Trigonal Li18Si7Ge from first principles

This crystal was modelled from Li9Ge4 (P63/mmc) by replacing 87.5% of the Ge by Si in an ordered pattern.

We optimised the atoms and lattice with plane-wave PBE in GPAW, keeping the symmetry. For comparison we relaxed it with the machine-learned potential PET-OMat-S.

Computing times, on virtual CPUs of a shared server
Method | k-points | One run
PBE (GPAW) | 9×9×2 | 2.1 min on 2 CPUs
r2SCAN (VASP) | 9×9×2 | not given
PET-OMat-S | n/a | under 1 s on 1 CPU
One run is the wall time to compute the 26-atom cell from scratch, at fixed geometry with those k-points, plus any analysis of its bands, orbitals and charges, which differs between methods.

The density of states is a broadened average over interpolated bands, and can be 20% or more from the value at the Fermi level itself. The k-mesh alone can make changes of about 3% in the density of states, so its trend here is hardly resolved.

The crystal is trigonal (P3m1). Its primitive cell in POSCAR format:
Li18Si7Ge
1.0
3.8226 2.207 0
-3.8226 2.207 0
0 0 23.3607
Li Si Ge
18 7 1
Direct
0.6667 0.3333 0.2511
0.3333 0.6667 0.7501
0.3333 0.6667 0.5169
0.6667 0.3333 0.4844
0.6667 0.3333 0.0154
0.3333 0.6667 0.983
0.3333 0.6667 0.6319
0.6667 0.3333 0.369
0.6667 0.3333 0.5943
0.3333 0.6667 0.4073
0.3333 0.6667 0.0925
0.6667 0.3333 0.9059
0 0 0.826
0 0 0.1722
0 0 0.3265
0 0 0.674
0.3333 0.6667 0.8683
0.6667 0.3333 0.1298
0 0 0.5526
0 0 0.4489
0 0 0.0515
0 0 0.9477
0.6667 0.3333 0.7012
0.3333 0.6667 0.3005
0.6667 0.3333 0.799
0.3333 0.6667 0.2001

Method | Formation energy (eV/atom) | Volume per atom (Å³) | Bulk modulus (GPa) | Density of states within 0.4 eV of E_F (states/eV per atom)
PBE | −0.261 | 15.16 | n/a | 0.20
PET-OMat-S | −0.260 | 14.96 | 38 | n/a

It has no band gap in PBE.

At 0 K, PET-OMat-S finds no imaginary vibration at the zone centre.